Relaxed structures: In2PAs

In In2PAs, every P atom was replaced by N or Sb. Each began in the structure of In2PAs, and the atoms and the lattice relaxed within its symmetry.

In2PAs (P3m1), relaxed in r2SCAN (our DFT code):
{"group": "P3m1", "cell": {"a": 4.238, "c": 6.967}, "sites": [["As", "1b", "1/3", "2/3", 0.8738], ["In", "1a", 0, 0, 0.0075], ["In", "1b", "1/3", "2/3", 0.4938], ["P", "1a", 0, 0, 0.3759]]}

In2PAs (P3m1), relaxed in GAM (VASP):
{"group": "P3m1", "cell": {"a": 4.308, "c": 7.097}, "sites": [["As", "1b", "1/3", "2/3", 0.8739], ["In", "1a", 0, 0, 0.0101], ["In", "1b", "1/3", "2/3", 0.4914], ["P", "1a", 0, 0, 0.3756]]}

In2PAs (P3m1), relaxed in AM05 (VASP):
{"group": "P3m1", "cell": {"a": 4.23, "c": 6.949}, "sites": [["As", "1b", "1/3", "2/3", 0.8738], ["In", "1a", 0, 0, 0.0078], ["In", "1b", "1/3", "2/3", 0.4932], ["P", "1a", 0, 0, 0.3761]]}

In2PAs (P3m1), relaxed in SCAN (VASP):
{"group": "P3m1", "cell": {"a": 4.226, "c": 6.935}, "sites": [["As", "1b", "1/3", "2/3", 0.8741], ["In", "1a", 0, 0, 0.0072], ["In", "1b", "1/3", "2/3", 0.4934], ["P", "1a", 0, 0, 0.3763]]}

In2NAs (P3m1), relaxed in r2SCAN (our DFT code):
{"group": "P3m1", "cell": {"a": 3.889, "c": 6.563}, "sites": [["As", "1b", "1/3", "2/3", 0.8654], ["In", "1a", 0, 0, 0.047], ["In", "1b", "1/3", "2/3", 0.4614], ["N", "1a", 0, 0, 0.3772]]}

In2NAs (P3m1), relaxed in AM05 (VASP):
{"group": "P3m1", "cell": {"a": 3.871, "c": 6.581}, "sites": [["As", "1b", "1/3", "2/3", 0.8643], ["In", "1a", 0, 0, 0.0491], ["In", "1b", "1/3", "2/3", 0.4599], ["N", "1a", 0, 0, 0.3776]]}

In2SbAs (P3m1), relaxed in r2SCAN (our DFT code):
{"group": "P3m1", "cell": {"a": 4.468, "c": 7.362}, "sites": [["As", "1b", "1/3", "2/3", 0.876], ["In", "1a", 0, 0, 0.9867], ["In", "1b", "1/3", "2/3", 0.5155], ["Sb", "1a", 0, 0, 0.3728]]}

In2SbAs (P3m1), relaxed in GAM (VASP):
{"group": "P3m1", "cell": {"a": 4.603, "c": 7.583}, "sites": [["As", "1b", "1/3", "2/3", 0.8748], ["In", "1a", 0, 0, 0.9878], ["In", "1b", "1/3", "2/3", 0.5142], ["Sb", "1a", 0, 0, 0.3741]]}

In2SbAs (P3m1), relaxed in AM05 (VASP):
{"group": "P3m1", "cell": {"a": 4.462, "c": 7.342}, "sites": [["As", "1b", "1/3", "2/3", 0.8762], ["In", "1a", 0, 0, 0.9866], ["In", "1b", "1/3", "2/3", 0.5152], ["Sb", "1a", 0, 0, 0.373]]}

In2SbAs (P3m1), relaxed in SCAN (VASP):
{"group": "P3m1", "cell": {"a": 4.456, "c": 7.328}, "sites": [["As", "1b", "1/3", "2/3", 0.8761], ["In", "1a", 0, 0, 0.9866], ["In", "1b", "1/3", "2/3", 0.5153], ["Sb", "1a", 0, 0, 0.3729]]}
